Relaxed structures: La11Ni4In9

Shear strain was applied to La11Ni4In9 between [001] and [010]. The strain is the decrease of the right angle between them, in hundredths of a radian. Indices refer to the conventional cell of the ordered crystal (Cmmm). Only the atoms relaxed in the strained cells.

La11Ni4In9 (Cmmm), relaxed in PBEsol:
{"group": "Cmmm", "cell": {"a": 14.867, "b": 22.174, "c": 3.781}, "sites": [["In", "2c", 0, 0.5, 0.5], ["In", "8q", 0.1006, 0.2655, 0.5], ["In", "8q", 0.1527, 0.069, 0.5], ["La", "2a", 0, 0, 0], ["La", "4g", 0.1857, 0.5, 0], ["La", "4i", 0, 0.1602, 0], ["La", "4i", 0, 0.3745, 0], ["La", "8p", 0.2465, 0.1712, 0], ["Ni", "8q", 0.1559, 0.3982, 0.5]]}

La11Ni4In9 (Cmmm), +1.12% shear strain between [001] and [010], relaxed in PBEsol:
{"group": "C2/m", "cell": {"a": 22.174, "b": 14.867, "c": 3.781, "beta": 90.64}, "sites": [["In", "2d", 0, 0.5, 0.5], ["In", "8j", 0.0689, 0.1527, 0.5004], ["In", "8j", 0.2345, 0.3994, 0.5036], ["La", "2a", 0, 0, 0], ["La", "4g", 0, 0.3143, 0], ["La", "4i", 0.1255, 0.5, 0.0014], ["La", "4i", 0.1602, 0, 0.9929], ["La", "8j", 0.1712, 0.2465, 0.0032], ["Ni", "8j", 0.1018, 0.3441, 0.5011]]}

La11Ni4In9 (Cmmm), +2.25% shear strain between [001] and [010], relaxed in PBEsol:
{"group": "C2/m", "cell": {"a": 22.175, "b": 14.867, "c": 3.781, "beta": 91.29}, "sites": [["In", "2d", 0, 0.5, 0.5], ["In", "8j", 0.0689, 0.1528, 0.5009], ["In", "8j", 0.2345, 0.3995, 0.5073], ["La", "2a", 0, 0, 0], ["La", "4g", 0, 0.3144, 0], ["La", "4i", 0.1255, 0.5, 0.003], ["La", "4i", 0.1603, 0, 0.9856], ["La", "8j", 0.1712, 0.2465, 0.0064], ["Ni", "8j", 0.1019, 0.3442, 0.5022]]}

La11Ni4In9 (Cmmm), +3.38% shear strain between [001] and [010], relaxed in PBEsol:
{"group": "C2/m", "cell": {"a": 22.177, "b": 14.867, "c": 3.782, "beta": 91.94}, "sites": [["In", "2d", 0, 0.5, 0.5], ["In", "8j", 0.0689, 0.1528, 0.5013], ["In", "8j", 0.2344, 0.3995, 0.5111], ["La", "2a", 0, 0, 0], ["La", "4g", 0, 0.3144, 0], ["La", "4i", 0.1254, 0.5, 0.0046], ["La", "4i", 0.1604, 0, 0.978], ["La", "8j", 0.1711, 0.2466, 0.0098], ["Ni", "8j", 0.1019, 0.3442, 0.5034]]}
